Relaxed structures: AgH4BiO4

In AgH4BiO4, every Bi atom was replaced by As, Y or Sb. Each began in the structure of AgH4BiO4, and the atoms and the lattice relaxed within its symmetry.

AgH4YO4 (P2/m), held on the lattice of AgH4BiO4, relaxed in PBE+D3(BJ) (VASP):
{"group": "P2/m", "cell": {"a": 4.587, "b": 3.761, "c": 6.494, "beta": 91.69}, "sites": [["Ag", "1a", 0, 0, 0], ["H", "2m", 0.4518, 0, 0.6594], ["H", "2n", 0.4455, 0.5, 0.1633], ["O", "2m", 0.2422, 0, 0.6279], ["O", "2n", 0.2446, 0.5, 0.2063], ["Y", "1f", 0, 0.5, 0.5]]}
